Relaxed structures from a DFT study of Si on Zr's site in ZrO2 (P42/nmc)

They can include metastable forms and reference structures, such as a clean host or a free molecule. Learned potentials proposed many of the starting structures, and made any amorphous part.

A periodic cell (O96SiZr47, charge +2), relaxed in r2SCAN:
144
Lattice="0 -7.2017 10.4544 7.2017 -10.8025 0 7.2017 10.8025 0" pbc="T T T"
O 4.506 -6.316 0.287
O 8.114 -6.286 0.255
O 4.489 -2.732 0.253
O 8.075 -2.675 0.272
O 11.729 -2.684 0.304
O 0.903 0.92 0.322
O 8.076 0.894 0.282
O 11.723 0.893 0.26
O 4.469 4.514 0.269
O 8.093 4.479 0.29
O 8.108 8.077 0.271
O 4.486 0.913 0.374
Zr 8.139 -8.046 1.312
Zr 4.488 -4.521 1.305
Zr 8.051 -4.488 1.292
Zr 11.738 -4.486 1.311
Zr 4.508 -0.951 1.274
Zr 0.857 -0.91 1.306
Zr 8.045 -0.88 1.335
Zr 11.69 -0.898 1.316
Zr 4.417 2.75 1.349
Zr 8.046 2.666 1.345
Zr 11.709 2.677 1.323
Zr 8.104 6.285 1.304
O 6.262 -4.448 2.347
O 2.715 -0.906 2.342
O 9.881 -0.873 2.344
O 9.888 2.692 2.348
O 6.366 -8.213 2.376
O 9.868 -7.817 2.378
O 2.695 -4.536 2.382
O 9.883 -4.51 2.354
O 6.23 -0.77 2.375
O 13.488 -0.85 2.376
O 6.199 2.586 2.403
O 6.333 6.378 2.367
O 4.526 -6.367 2.897
O 8.02 -6.201 2.872
O 0.913 -2.669 2.899
O 4.492 -2.691 2.873
O 11.7 -2.668 2.91
O 8.071 -2.65 2.883
O 8.069 0.92 2.914
O 11.695 0.921 2.888
O 8.07 4.444 2.888
O 4.557 4.601 2.86
O 8.301 -10.071 2.952
O 4.146 0.917 3.124
Si 2.63 0.37 3.621
Zr 9.894 -6.125 3.807
Zr 6.31 -9.899 3.896
Zr 2.697 -6.347 3.935
Zr 6.286 -6.331 3.947
Zr 2.707 -2.793 3.922
Zr 6.283 -2.743 3.937
Zr 13.506 -2.711 3.946
Zr 9.884 -2.621 3.915
Zr 9.862 0.904 3.888
Zr 6.309 4.48 3.92
Zr 6.181 0.902 3.989
O 2.671 -0.844 4.796
O 9.491 -9.179 4.9
O 6.517 -11.658 4.97
O 6.392 -8.101 5.009
O 2.75 -4.556 4.975
O 13.42 -4.572 4.984
O 6.354 -4.544 4.987
O 9.984 -4.39 4.952
O 6.316 -0.961 4.96
O 9.912 -0.868 4.987
O 9.927 2.66 4.984
O 6.314 2.764 5.018
O 4.618 -9.922 5.479
O 8.277 -9.787 5.516
O 11.414 -6.458 5.454
O 4.525 -6.335 5.531
O 8.335 -6.342 5.47
O 0.945 -2.774 5.503
O 4.472 -2.718 5.497
O 8.12 -2.705 5.505
O 11.817 -2.655 5.518
O 8.046 0.898 5.5
O 8.156 4.49 5.508
O 4.797 0.894 5.649
Zr 4.489 -8.142 6.543
Zr 8.122 -4.487 6.541
Zr 11.693 -4.539 6.502
Zr 4.57 -0.914 6.547
Zr 8.102 -0.895 6.54
Zr 8.124 2.677 6.546
Zr 8.115 -11.803 6.556
Zr 11.813 -8.144 6.628
Zr 0.916 -4.554 6.58
Zr 4.496 -4.52 6.571
Zr 11.701 -0.892 6.569
Zr 8.045 -7.994 6.661
O 9.934 -11.691 7.511
O 9.921 -8.085 7.501
O 6.31 -11.709 7.581
O 2.711 -8.106 7.589
O 6.261 -8.073 7.633
O 9.911 -4.552 7.57
O 2.701 -4.467 7.603
O 6.322 -4.521 7.586
O 13.512 -4.486 7.579
O 6.325 -0.913 7.611
O 9.904 -0.906 7.587
O 6.361 2.712 7.653
O 8.113 -13.443 8.1
O 4.502 -9.917 8.105
O 8.084 -9.882 8.096
O 0.92 -6.273 8.14
O 8.087 -6.334 8.13
O 11.752 -6.295 8.095
O 4.522 -2.709 8.119
O 8.119 -2.745 8.114
O 11.689 -2.728 8.115
O 8.111 0.885 8.114
O 4.485 -6.26 8.173
O 4.515 0.928 8.175
Zr 6.29 -13.514 9.138
Zr 9.888 -9.888 9.138
Zr 9.94 -6.301 9.134
Zr 2.697 -9.925 9.155
Zr 6.303 -9.914 9.158
Zr 2.699 -6.309 9.198
Zr 6.278 -6.285 9.201
Zr 13.527 -6.288 9.19
Zr 2.726 -2.687 9.16
Zr 6.32 -2.718 9.164
Zr 9.906 -2.73 9.171
Zr 6.323 0.895 9.19
O 6.308 -15.288 10.207
O 6.306 -11.713 10.196
O 9.899 -11.672 10.169
O 2.699 -8.119 10.2
O 6.258 -8.11 10.22
O 9.913 -8.096 10.165
O 13.548 -8.1 10.232
O 2.697 -4.496 10.22
O 6.292 -4.493 10.228
O 9.912 -4.529 10.2
O 6.29 -0.917 10.219
O 9.894 -0.926 10.203

A periodic cell (O96SiZr47, charge +4), relaxed in r2SCAN:
144
Lattice="0 -7.2017 10.4544 7.2017 -10.8025 0 7.2017 10.8025 0" pbc="T T T"
O 8.12 -6.257 0.234
O 4.478 -2.707 0.233
O 8.055 -2.664 0.227
O 11.72 -2.664 0.223
O 8.067 0.917 0.241
O 11.71 0.918 0.237
O 4.446 4.539 0.238
O 8.084 8.093 0.231
O 4.479 -6.291 0.258
O 0.871 0.946 0.345
O 4.489 0.944 0.347
O 8.089 4.511 0.259
Zr 8.166 -8 1.321
Zr 4.488 -4.49 1.287
Zr 8.032 -4.458 1.281
Zr 11.738 -4.46 1.275
Zr 0.823 -0.918 1.252
Zr 4.543 -0.915 1.258
Zr 8.078 -0.881 1.27
Zr 11.695 -0.882 1.265
Zr 8.048 2.706 1.297
Zr 11.723 2.707 1.295
Zr 4.402 2.803 1.325
Zr 8.082 6.311 1.291
O 2.68 -1.012 2.241
O 9.887 -4.478 2.334
O 6.254 -4.401 2.344
O 9.888 -0.848 2.323
O 9.887 2.705 2.327
O 6.314 6.387 2.346
O 6.386 -8.216 2.382
O 9.883 -7.822 2.426
O 2.685 -4.582 2.376
O 6.281 -0.826 2.362
O 13.49 -0.827 2.36
O 6.185 2.588 2.382
O 8.019 -6.177 2.839
O 4.546 4.617 2.839
O 4.545 -6.387 2.883
O 0.902 -2.709 2.864
O 4.465 -2.702 2.867
O 8.073 -2.641 2.858
O 11.702 -2.645 2.852
O 8.081 0.933 2.855
O 11.691 0.933 2.851
O 8.029 4.417 2.882
O 8.38 -10.063 3.041
O 4.189 0.728 3.043
Si 2.681 0.155 3.482
Zr 6.291 -9.903 3.842
Zr 9.884 -6.051 3.79
Zr 9.889 -2.58 3.842
Zr 6.28 0.901 3.846
Zr 2.684 -6.405 3.86
Zr 2.684 -2.913 3.911
Zr 6.256 -2.718 3.923
Zr 13.518 -2.721 3.923
Zr 9.888 0.896 3.864
Zr 6.263 4.437 3.95
Zr 6.306 -6.369 3.957
O 2.674 -0.956 4.734
O 9.887 -9.35 4.936
O 6.37 -4.565 4.949
O 6.628 -11.597 4.95
O 6.513 -8.182 5.034
O 2.689 -4.67 4.99
O 13.398 -4.567 4.953
O 9.88 -4.29 4.957
O 9.883 -0.866 4.985
O 5.941 -0.79 4.951
O 6.061 2.627 5.032
O 9.889 2.647 4.974
O 4.596 -9.923 5.43
O 8.362 -6.342 5.447
O 11.409 -6.34 5.447
O 7.974 0.885 5.432
O 4.588 -6.392 5.506
O 0.93 -2.811 5.482
O 4.438 -2.805 5.488
O 7.906 -2.597 5.481
O 11.856 -2.599 5.475
O 7.992 4.413 5.5
O 8.714 -9.693 5.703
O 3.868 1.109 5.694
Zr 8.088 -11.835 6.538
Zr 4.461 -8.17 6.542
Zr 8.091 -4.431 6.499
Zr 11.685 -4.437 6.502
Zr 4.496 -1.028 6.549
Zr 8.113 2.638 6.543
Zr 0.896 -4.595 6.561
Zr 4.482 -4.593 6.56
Zr 8.105 -0.866 6.569
Zr 11.681 -0.869 6.572
Zr 7.985 -7.93 6.722
Zr 11.791 -7.929 6.718
O 9.889 -11.689 7.524
O 9.89 -7.966 7.544
O 6.294 -11.689 7.572
O 2.688 -8.106 7.566
O 6.285 -4.466 7.572
O 9.888 -4.534 7.554
O 13.493 -4.47 7.571
O 2.688 -4.429 7.594
O 6.29 -0.887 7.574
O 9.892 -0.887 7.586
O 6.198 -8.037 7.663
O 6.375 2.765 7.662
O 8.081 -13.433 8.079
O 4.481 -9.911 8.078
O 8.049 -9.825 8.066
O 8.031 -6.268 8.105
O 11.746 -6.262 8.1
O 0.923 -6.229 8.146
O 8.113 -2.707 8.079
O 11.669 -2.708 8.078
O 4.498 -2.624 8.084
O 8.097 0.895 8.077
O 4.527 0.97 8.061
O 4.452 -6.226 8.151
Zr 6.274 -13.492 9.123
Zr 9.891 -9.868 9.087
Zr 9.889 -6.269 9.126
Zr 2.689 -2.65 9.144
Zr 6.311 -2.693 9.122
Zr 6.293 0.903 9.149
Zr 2.688 -9.898 9.157
Zr 6.285 -9.896 9.151
Zr 2.688 -6.266 9.201
Zr 6.239 -6.252 9.208
Zr 13.54 -6.249 9.207
Zr 9.891 -2.7 9.173
O 9.893 -11.632 10.144
O 6.29 -15.25 10.214
O 6.287 -11.699 10.193
O 2.68 -8.085 10.159
O 6.246 -8.085 10.219
O 9.887 -8.084 10.157
O 13.524 -8.086 10.215
O 2.681 -4.47 10.239
O 6.285 -4.451 10.214
O 9.888 -4.494 10.194
O 6.278 -0.9 10.193
O 9.886 -0.892 10.199

A periodic cell (O96SiZr47, charge +1, atomic moments summing to 0.9 μB), relaxed in r2SCAN:
144
Lattice="0 -7.2017 10.4544 7.2017 -10.8025 0 7.2017 10.8025 0" pbc="T T T"
O 4.503 4.52 0.248
O 4.516 -6.317 0.292
O 8.104 -6.282 0.252
O 4.503 -2.72 0.252
O 8.09 -2.688 0.3
O 11.719 -2.685 0.297
O 8.1 0.898 0.272
O 11.71 0.899 0.271
O 8.094 4.483 0.291
O 8.102 8.084 0.251
O 0.934 0.905 0.365
O 4.479 0.9 0.357
Zr 8.118 -8.054 1.297
Zr 4.502 -4.508 1.312
Zr 8.094 -4.498 1.307
Zr 11.71 -4.497 1.303
Zr 0.91 -0.939 1.291
Zr 4.492 -0.939 1.294
Zr 8.074 -0.882 1.333
Zr 11.728 -0.88 1.334
Zr 4.482 2.746 1.29
Zr 8.079 2.676 1.335
Zr 11.721 2.678 1.335
Zr 8.1 6.29 1.307
O 9.904 -7.811 2.242
O 2.701 -1.174 2.243
O 6.301 -4.502 2.348
O 9.901 -4.509 2.34
O 9.901 -0.892 2.32
O 9.901 2.694 2.34
O 6.303 6.308 2.345
O 6.361 -8.241 2.369
O 2.7 -4.482 2.358
O 6.24 -0.754 2.373
O 13.565 -0.758 2.372
O 6.238 2.567 2.371
O 4.518 -6.343 2.892
O 8.055 -6.274 2.894
O 0.857 -2.722 2.887
O 4.548 -2.725 2.885
O 8.081 -2.653 2.889
O 11.723 -2.652 2.887
O 8.104 0.902 2.901
O 11.699 0.899 2.902
O 4.547 4.534 2.888
O 8.085 4.462 2.89
O 8.454 -9.899 3.074
O 4.148 0.897 3.066
Zr 9.903 -6.357 3.892
Zr 2.7 -6.308 3.949
Zr 6.288 -6.287 3.929
Zr 2.701 -2.665 3.89
Zr 6.311 -2.724 3.927
Zr 9.902 -2.705 3.937
Zr 13.492 -2.725 3.919
Si 2.703 0.902 3.928
Zr 9.899 0.899 3.894
Zr 6.309 4.513 3.923
Zr 6.339 -9.908 3.965
Zr 6.26 0.897 3.967
O 9.91 -8.455 4.794
O 2.699 -0.551 4.784
O 2.716 -4.496 4.924
O 9.914 -4.512 4.922
O 6.285 -11.771 4.965
O 6.28 -8.046 4.966
O 6.308 -4.504 4.988
O 13.508 -4.506 4.986
O 6.341 -0.965 4.966
O 9.905 -0.883 4.959
O 9.912 2.673 4.965
O 6.342 2.762 4.967
O 4.587 -9.909 5.487
O 8.233 -6.356 5.491
O 11.586 -6.36 5.486
O 4.462 -6.286 5.527
O 1.034 -2.655 5.483
O 8.156 -2.725 5.508
O 11.665 -2.723 5.509
O 4.385 -2.646 5.481
O 8.036 0.898 5.487
O 8.159 4.518 5.525
O 7.818 -9.904 5.609
O 4.808 0.898 5.608
Zr 4.503 -8.111 6.527
Zr 0.912 -4.475 6.534
Zr 4.486 -4.472 6.534
Zr 8.121 -4.526 6.534
Zr 11.684 -4.531 6.529
Zr 8.112 -0.908 6.524
Zr 11.701 -0.911 6.525
Zr 8.104 2.696 6.531
Zr 8.057 -11.7 6.556
Zr 8.061 -8.113 6.565
Zr 11.75 -8.121 6.559
Zr 4.554 -0.886 6.558
O 9.904 -11.706 7.487
O 9.907 -8.113 7.497
O 6.282 -11.712 7.595
O 2.705 -8.093 7.559
O 6.287 -8.086 7.602
O 2.698 -4.481 7.559
O 6.308 -4.495 7.564
O 9.905 -4.536 7.573
O 13.501 -4.502 7.565
O 6.326 -0.917 7.597
O 9.908 -0.89 7.57
O 6.32 2.707 7.601
O 8.09 -13.495 8.098
O 4.502 -9.897 8.097
O 8.094 -6.314 8.114
O 11.715 -6.312 8.112
O 4.511 -2.698 8.099
O 8.122 -2.717 8.118
O 11.691 -2.719 8.118
O 4.504 0.89 8.149
O 8.108 0.901 8.098
O 8.102 -9.903 8.15
O 0.9 -6.287 8.154
O 4.5 -6.269 8.154
Zr 2.703 -9.923 9.128
Zr 9.904 -6.29 9.145
Zr 2.702 -2.694 9.122
Zr 6.317 -2.709 9.147
Zr 6.288 -13.509 9.152
Zr 6.289 -9.907 9.165
Zr 9.907 -9.886 9.158
Zr 2.701 -6.304 9.156
Zr 6.304 -6.302 9.165
Zr 13.497 -6.299 9.163
Zr 9.905 -2.715 9.166
Zr 6.32 0.897 9.165
O 2.707 -4.49 10.149
O 6.319 -15.304 10.199
O 6.298 -11.706 10.195
O 9.907 -11.69 10.152
O 2.702 -8.111 10.153
O 6.285 -8.104 10.212
O 9.906 -8.093 10.158
O 13.529 -8.102 10.209
O 6.291 -4.502 10.2
O 9.906 -4.512 10.194
O 6.309 -0.905 10.194
O 9.902 -0.917 10.192

A periodic cell (O40SiZr19, charge +4), relaxed in HSE06:
60
Lattice="3.6008 7.2017 -5.2272 3.6008 7.2017 5.2272 7.2017 -3.6008 -5.2272" pbc="T T T"
O 9.89 2.807 -8.129
O 8.038 4.532 -7.641
Zr 9.88 4.463 -6.657
Zr 6.272 4.486 -6.535
O 6.12 6.301 -5.593
O 10.211 2.799 -5.508
O 13.455 10.048 -5.53
O 6.141 2.7 -5.401
O 10.032 6.162 -5.341
O 8.092 4.46 -5.068
O 8.179 1 -5.037
O 11.979 7.974 -5.01
O 8.131 8.021 -4.949
Zr 4.397 6.358 -4.054
Zr 8.167 6.216 -3.958
Zr 11.696 9.865 -3.986
Zr 8.191 -0.742 -3.887
Zr 8.112 2.737 -3.887
Zr 8.015 9.843 -3.903
Zr 4.584 2.907 -3.739
Zr 11.635 6.442 -3.679
O 6.293 6.232 -3.053
O 9.936 2.61 -2.94
O 6.31 10.2 -2.854
O 6.384 -1.025 -2.775
O 2.724 2.783 -2.815
O 6.361 2.853 -2.822
O 9.821 9.8 -2.847
O 9.828 6.503 -2.746
O 4.614 0.899 -2.356
O 8.01 0.981 -2.402
O 4.522 4.542 -2.368
O 8.197 4.538 -2.389
O 11.717 8.175 -2.365
O 8.188 11.823 -2.433
O 4.766 7.965 -2.234
O 7.775 8.021 -2.235
Si 6.274 7.401 -1.803
Zr 6.304 11.915 -1.47
Zr 2.705 0.909 -1.393
Zr 9.88 8.223 -1.366
Zr 6.383 4.345 -1.284
Zr 2.768 4.502 -1.277
Zr 6.335 0.75 -1.22
Zr 9.876 4.721 -1.175
O 6.249 6.299 -0.555
O 6.291 8.677 -0.27
O 6.466 2.552 -0.232
O 2.721 2.682 -0.223
O 9.645 6.566 -0.134
O 4.616 4.394 0.226
O 7.811 11.647 0.183
O 0.745 1.05 0.345
O 8.018 4.54 0.267
O 7.475 8.359 0.431
O 5.152 8.332 0.472
Zr 4.561 6.173 1.252
Zr 8.14 6.267 1.405
O 6.316 6.442 2.268
O 4.415 8.253 2.926

A periodic cell (O40SiZr19, charge +3, net moment 1 μB), relaxed in HSE06:
60
Lattice="3.6008 7.2017 -5.2272 3.6008 7.2017 5.2272 7.2017 -3.6008 -5.2272" pbc="T T T"
O 9.864 2.769 -8.129
O 8.031 4.466 -7.655
Zr 9.845 4.466 -6.659
Zr 6.302 4.438 -6.561
O 6.218 6.218 -5.575
O 10.261 2.811 -5.522
O 13.481 10.018 -5.503
O 6.306 2.772 -5.403
O 10.035 6.187 -5.356
O 8.188 4.45 -5.078
O 11.909 8.04 -4.963
O 8.27 0.986 -4.945
O 8.128 8.024 -4.888
Zr 8.167 -0.828 -3.955
Zr 4.388 6.247 -4.025
Zr 8.12 6.19 -3.992
Zr 8.067 2.711 -3.874
Zr 8.011 9.846 -3.911
Zr 11.639 9.927 -3.949
Zr 4.565 2.733 -3.789
Zr 11.57 6.546 -3.611
O 6.292 6.256 -3.003
O 9.919 2.623 -2.902
O 2.705 2.743 -2.881
O 6.293 10.22 -2.899
O 6.368 -1.015 -2.8
O 6.313 2.822 -2.805
O 9.783 9.78 -2.819
O 9.733 6.527 -2.738
O 8.001 0.985 -2.353
O 8.155 4.512 -2.405
O 4.505 4.553 -2.383
O 8.186 11.857 -2.425
O 4.691 7.953 -2.306
O 11.681 8.158 -2.281
O 4.564 0.903 -2.247
O 7.715 8.107 -2.193
Si 6.213 7.484 -1.77
Zr 6.285 11.877 -1.457
Zr 2.641 0.879 -1.357
Zr 6.331 4.397 -1.295
Zr 2.741 4.523 -1.294
Zr 6.326 0.788 -1.198
Zr 9.879 4.613 -1.248
Zr 9.659 8.175 -1.242
O 6.202 6.38 -0.525
O 5.988 8.878 -0.45
O 2.74 2.684 -0.276
O 6.426 2.603 -0.219
O 9.946 6.366 -0.185
O 4.623 4.41 0.235
O 8.012 4.581 0.241
O 7.784 11.557 0.182
O 0.939 0.92 0.269
O 8.295 8.164 0.403
O 5.071 8.475 0.374
Zr 4.55 6.17 1.272
Zr 8.191 6.366 1.339
O 6.334 6.498 2.209
O 4.394 8.233 2.833

A periodic cell (O40SiZr19, charge +2), relaxed in HSE06:
60
Lattice="3.6008 7.2017 -5.2272 3.6008 7.2017 5.2272 7.2017 -3.6008 -5.2272" pbc="T T T"
O 9.884 2.756 -8.133
O 8.103 4.477 -7.62
Zr 6.349 4.474 -6.591
Zr 9.952 4.502 -6.584
O 10.132 2.745 -5.512
O 6.218 6.211 -5.525
O 13.502 10.017 -5.5
O 6.314 2.806 -5.439
O 9.934 6.3 -5.414
O 8.127 0.979 -4.995
O 8.21 4.485 -5.023
O 11.923 8.044 -4.989
O 8.021 8.087 -4.849
Zr 8.161 -0.823 -3.979
Zr 8.103 6.238 -3.972
Zr 4.441 6.259 -3.977
Zr 8.08 2.723 -3.901
Zr 8.023 9.902 -3.884
Zr 11.666 9.905 -3.936
Zr 4.554 2.707 -3.827
Zr 11.61 6.457 -3.742
O 9.934 2.644 -2.906
O 2.697 2.707 -2.925
O 6.318 6.285 -2.919
O 6.279 10.241 -2.914
O 6.402 -1.009 -2.824
O 6.31 2.834 -2.824
O 9.783 6.523 -2.799
O 9.819 9.797 -2.831
O 8.024 1.02 -2.372
O 4.502 4.549 -2.377
O 8.153 4.515 -2.388
O 8.188 11.843 -2.402
O 4.683 7.908 -2.315
O 11.693 8.141 -2.348
O 4.549 0.916 -2.23
O 7.727 8.16 -2.098
Si 6.211 7.588 -1.633
Zr 6.303 11.882 -1.45
Zr 2.656 0.899 -1.303
Zr 6.329 4.431 -1.296
Zr 2.705 4.549 -1.348
Zr 9.892 4.578 -1.277
Zr 6.33 0.859 -1.249
Zr 9.745 8.167 -1.226
O 6.237 6.382 -0.462
O 5.87 8.839 -0.361
O 2.716 2.747 -0.301
O 6.418 2.619 -0.223
O 9.952 6.312 -0.224
O 7.75 11.553 0.206
O 0.987 0.921 0.295
O 4.658 4.452 0.253
O 8.009 4.558 0.256
O 4.674 8.286 0.263
O 8.427 8.132 0.45
Zr 4.577 6.223 1.266
Zr 8.207 6.328 1.342
O 6.356 6.44 2.259
O 4.43 8.205 2.874

A periodic cell (O40SiZr19, charge +1, net moment 1 μB), relaxed in HSE06:
60
Lattice="3.6008 7.2017 -5.2272 3.6008 7.2017 5.2272 7.2017 -3.6008 -5.2272" pbc="T T T"
O 9.956 2.845 -8.111
O 8.078 4.434 -7.614
Zr 6.344 4.479 -6.572
Zr 9.931 4.489 -6.552
O 6.287 6.246 -5.565
O 9.946 2.652 -5.485
O 6.324 2.786 -5.476
O 9.911 6.336 -5.479
O 13.437 9.943 -5.48
O 8.02 0.915 -4.993
O 4.274 4.417 -4.989
O 8.228 4.492 -5.006
O 11.86 8.066 -4.974
O 8.032 8.105 -4.876
Zr 8.132 -0.88 -3.951
Zr 4.497 6.215 -3.957
Zr 4.528 2.684 -3.884
Zr 8.1 2.7 -3.919
Zr 8.077 6.263 -3.944
Zr 8.096 9.931 -3.94
Zr 11.691 9.932 -3.942
Zr 11.644 6.414 -3.839
O 2.679 2.629 -2.951
O 6.29 5.941 -3.036
O 6.315 10.264 -3.025
O 6.366 -1.095 -2.866
O 9.906 2.578 -2.869
O 9.827 6.529 -2.856
O 9.838 9.76 -2.859
O 6.305 2.821 -2.85
O 8.012 0.921 -2.353
O 8.194 4.484 -2.371
O 11.736 8.148 -2.383
O 8.179 11.769 -2.356
O 4.543 0.889 -2.279
O 4.428 4.469 -2.345
O 4.834 8.111 -2.18
O 7.723 8.103 -2.164
Zr 6.313 4.548 -1.375
Zr 6.279 11.659 -1.37
Zr 2.685 0.896 -1.313
Zr 6.31 0.919 -1.253
Zr 2.67 4.52 -1.333
Zr 9.894 4.474 -1.266
Si 6.276 8.095 -1.321
Zr 9.823 8.115 -1.247
O 6.235 6.669 -0.436
O 6.238 9.516 -0.424
O 2.716 2.736 -0.33
O 9.95 6.242 -0.263
O 6.384 2.66 -0.242
O 4.71 4.523 0.246
O 7.944 4.587 0.243
O 0.995 0.87 0.344
O 4.27 8.121 0.382
O 8.453 8.103 0.414
Zr 8.191 6.32 1.324
Zr 4.518 6.209 1.356
O 6.341 6.385 2.262
O 4.441 8.123 2.915

A periodic cell (O40SiZr19), relaxed in HSE06:
60
Lattice="3.6008 7.2017 -5.2272 3.6008 7.2017 5.2272 7.2017 -3.6008 -5.2272" pbc="T T T"
O 9.965 2.842 -8.105
O 8.088 4.438 -7.595
Zr 6.351 4.484 -6.58
Zr 9.981 4.494 -6.482
O 6.292 6.256 -5.573
O 9.891 2.621 -5.496
O 6.318 2.775 -5.499
O 9.862 6.374 -5.503
O 13.442 9.916 -5.476
O 7.998 0.904 -4.98
O 4.293 4.426 -4.979
O 8.212 4.495 -4.98
O 11.844 8.039 -4.966
O 8.016 8.13 -4.863
Zr 8.104 9.984 -3.951
Zr 8.127 -0.881 -3.944
Zr 4.525 2.677 -3.897
Zr 8.102 2.7 -3.918
Zr 4.502 6.215 -3.947
Zr 8.081 6.277 -3.942
Zr 11.621 6.297 -3.892
Zr 11.707 9.902 -3.922
O 2.672 2.612 -2.983
O 6.291 5.938 -3.046
O 6.316 10.262 -3.045
O 6.378 -1.108 -2.866
O 9.902 2.59 -2.867
O 6.306 2.808 -2.866
O 9.832 6.511 -2.868
O 9.844 9.76 -2.878
O 11.721 8.166 -2.37
O 4.547 0.885 -2.27
O 8.029 0.915 -2.347
O 4.431 4.459 -2.34
O 8.183 4.486 -2.348
O 8.177 11.742 -2.343
O 4.858 8.111 -2.163
O 7.751 8.088 -2.16
Zr 2.656 4.514 -1.355
Zr 6.31 4.576 -1.367
Zr 6.299 11.625 -1.365
Zr 2.702 0.899 -1.312
Zr 6.32 0.947 -1.269
Zr 9.888 4.453 -1.267
Si 6.304 8.099 -1.309
Zr 9.825 8.103 -1.255
O 6.291 6.652 -0.456
O 6.314 9.546 -0.456
O 2.715 2.742 -0.346
O 9.947 6.227 -0.274
O 6.37 2.683 -0.248
O 4.712 4.572 0.25
O 7.963 4.561 0.26
O 0.989 0.867 0.365
O 4.14 8.112 0.426
O 8.465 8.089 0.428
Zr 4.485 6.324 1.327
Zr 8.187 6.299 1.336
O 6.334 6.388 2.245
O 4.458 8.112 2.956

A periodic cell (O40SiZr19, charge -2), relaxed in HSE06:
60
Lattice="3.6008 7.2017 -5.2272 3.6008 7.2017 5.2272 7.2017 -3.6008 -5.2272" pbc="T T T"
O 9.955 2.761 -8.102
O 8.145 4.571 -7.555
Zr 6.362 4.495 -6.532
Zr 9.864 4.556 -6.49
O 6.382 2.714 -5.542
O 9.811 2.757 -5.532
O 6.213 6.27 -5.48
O 9.892 6.352 -5.487
O 13.56 9.805 -5.516
O 4.456 4.361 -5.002
O 7.991 8.094 -5.029
O 8.134 0.931 -4.912
O 8.101 4.563 -4.931
O 11.524 8.19 -4.893
Zr 4.509 6.14 -3.992
Zr 8.114 -0.905 -3.914
Zr 4.522 2.611 -3.876
Zr 8.134 2.738 -3.929
Zr 11.653 6.37 -3.926
Zr 8.157 9.85 -3.932
Zr 11.76 9.931 -3.891
Zr 8.073 6.385 -3.849
O 2.654 2.661 -2.99
O 6.365 10.135 -3.013
O 6.266 -0.771 -2.911
O 6.297 2.706 -2.923
O 9.915 2.665 -2.92
O 6.272 6.087 -2.938
O 9.895 6.099 -2.896
O 9.955 10.125 -2.938
O 8.37 8.127 -2.577
O 4.424 4.449 -2.35
O 4.486 1.013 -2.324
O 8.082 0.963 -2.308
O 8.095 4.398 -2.274
O 11.665 8.103 -2.339
O 8.185 11.831 -2.344
O 4.483 8.458 -2.185
Zr 6.247 4.538 -1.37
Zr 6.342 11.7 -1.44
Zr 2.692 0.862 -1.308
Zr 6.3 0.938 -1.326
Zr 9.913 4.456 -1.289
Zr 9.862 8.083 -1.267
Zr 2.654 4.509 -1.233
Si 5.822 8.362 -1.083
O 2.528 2.664 -0.365
O 5.965 9.959 -0.383
O 6.19 2.761 -0.299
O 10.022 6.284 -0.312
O 6.296 5.962 0.009
O 4.247 4.477 0.287
O 8.346 4.466 0.314
O 4.528 8.071 0.287
O 8.303 8.084 0.318
O 0.864 0.832 0.412
Zr 4.614 6.232 1.347
Zr 8.092 6.286 1.272
O 6.387 6.382 2.434
O 4.509 7.997 2.941

A periodic cell (O40SiZr19, charge +1, net moment 1 μB), relaxed in HSE06:
60
Lattice="3.6008 7.2017 -5.2272 3.6008 7.2017 5.2272 7.2017 -3.6008 -5.2272" pbc="T T T"
O 10.031 2.878 -8.09
O 8.082 4.415 -7.596
Zr 6.342 4.443 -6.592
Zr 9.904 4.499 -6.429
O 6.241 6.206 -5.572
O 9.848 2.611 -5.483
O 9.849 6.376 -5.466
O 13.464 9.919 -5.476
O 6.334 2.767 -5.449
O 7.991 0.893 -5.006
O 8.208 4.508 -4.983
O 11.846 8.038 -4.994
O 7.986 8.121 -4.87
Zr 4.477 6.119 -4.04
Zr 8.127 9.981 -3.981
Zr 8.141 -0.884 -3.946
Zr 8.129 2.68 -3.948
Zr 8.077 6.294 -3.909
Zr 11.62 6.291 -3.9
Zr 11.725 9.895 -3.914
Zr 4.598 2.646 -3.828
O 2.686 2.558 -3.054
O 6.35 10.31 -3.093
O 6.243 6.034 -3.008
O 9.845 9.767 -2.85
O 6.387 -1.127 -2.837
O 9.896 2.6 -2.846
O 6.359 2.818 -2.819
O 9.853 6.516 -2.838
O 8.025 0.907 -2.384
O 4.448 4.425 -2.393
O 8.177 4.55 -2.356
O 11.761 8.186 -2.391
O 8.192 11.785 -2.377
O 4.593 0.903 -2.279
O 7.806 8.06 -2.182
O 4.944 8.276 -2.075
Zr 2.691 4.52 -1.357
Zr 6.315 4.567 -1.359
Zr 6.294 11.676 -1.428
Zr 2.72 0.87 -1.309
Zr 9.877 4.481 -1.254
Si 6.417 7.988 -1.308
Zr 9.874 8.107 -1.253
Zr 6.356 0.933 -1.239
O 6.137 9.466 -0.564
O 2.707 2.737 -0.392
O 6.286 6.597 -0.44
O 6.371 2.679 -0.218
O 9.951 6.242 -0.238
O 4.689 4.574 0.209
O 7.827 11.518 0.194
O 7.987 4.555 0.261
O 1.014 0.851 0.441
O 8.374 8.096 0.373
O 4.087 8.087 0.466
Zr 4.51 6.314 1.339
Zr 8.219 6.295 1.343
O 6.361 6.418 2.249
O 4.46 8.106 2.998
